Relaxed structures: BaNiSTe

Hydrostatic pressure was applied to BaNiSTe. The atoms and the lattice relaxed at each pressure.

BaNiSTe (Pmm2), unstable to distortion according to a learned potential, relaxed in PBEsol (VASP):
{"group": "Pmm2", "cell": {"a": 4.518, "b": 4.677, "c": 9.339}, "sites": [["Ba", "1b", 0, 0.5, 0.2127], ["Ba", "1c", 0.5, 0, 0.7948], ["Ni", "1b", 0, 0.5, 0.5871], ["Ni", "1c", 0.5, 0, 0.3949], ["S", "1c", 0.5, 0, 0.1588], ["S", "1d", 0.5, 0.5, 0.4915], ["Te", "1a", 0, 0, 0.5015], ["Te", "1b", 0, 0.5, 0.8586]]}

BaNiSTe (Pmm2), at 1 GPa, relaxed in PBEsol (VASP):
{"group": "Pmm2", "cell": {"a": 4.481, "b": 4.669, "c": 9.258}, "sites": [["Ba", "1b", 0, 0.5, 0.2133], ["Ba", "1c", 0.5, 0, 0.7974], ["Ni", "1b", 0, 0.5, 0.5876], ["Ni", "1c", 0.5, 0, 0.3933], ["S", "1c", 0.5, 0, 0.1556], ["S", "1d", 0.5, 0.5, 0.4901], ["Te", "1a", 0, 0, 0.5026], ["Te", "1b", 0, 0.5, 0.86]]}

BaNiSTe (Pmm2), at 2 GPa, relaxed in PBEsol (VASP):
{"group": "Pmm2", "cell": {"a": 4.452, "b": 4.653, "c": 9.196}, "sites": [["Ba", "1b", 0, 0.5, 0.2137], ["Ba", "1c", 0.5, 0, 0.7982], ["Ni", "1b", 0, 0.5, 0.5884], ["Ni", "1c", 0.5, 0, 0.392], ["S", "1c", 0.5, 0, 0.1534], ["S", "1d", 0.5, 0.5, 0.4896], ["Te", "1a", 0, 0, 0.5032], ["Te", "1b", 0, 0.5, 0.8615]]}

BaNiSTe (Pmm2), at 4 GPa, relaxed in PBEsol (VASP):
{"group": "Pmm2", "cell": {"a": 4.401, "b": 4.617, "c": 9.097}, "sites": [["Ba", "1b", 0, 0.5, 0.2145], ["Ba", "1c", 0.5, 0, 0.7983], ["Ni", "1b", 0, 0.5, 0.5903], ["Ni", "1c", 0.5, 0, 0.3899], ["S", "1c", 0.5, 0, 0.1497], ["S", "1d", 0.5, 0.5, 0.4892], ["Te", "1a", 0, 0, 0.5039], ["Te", "1b", 0, 0.5, 0.8642]]}
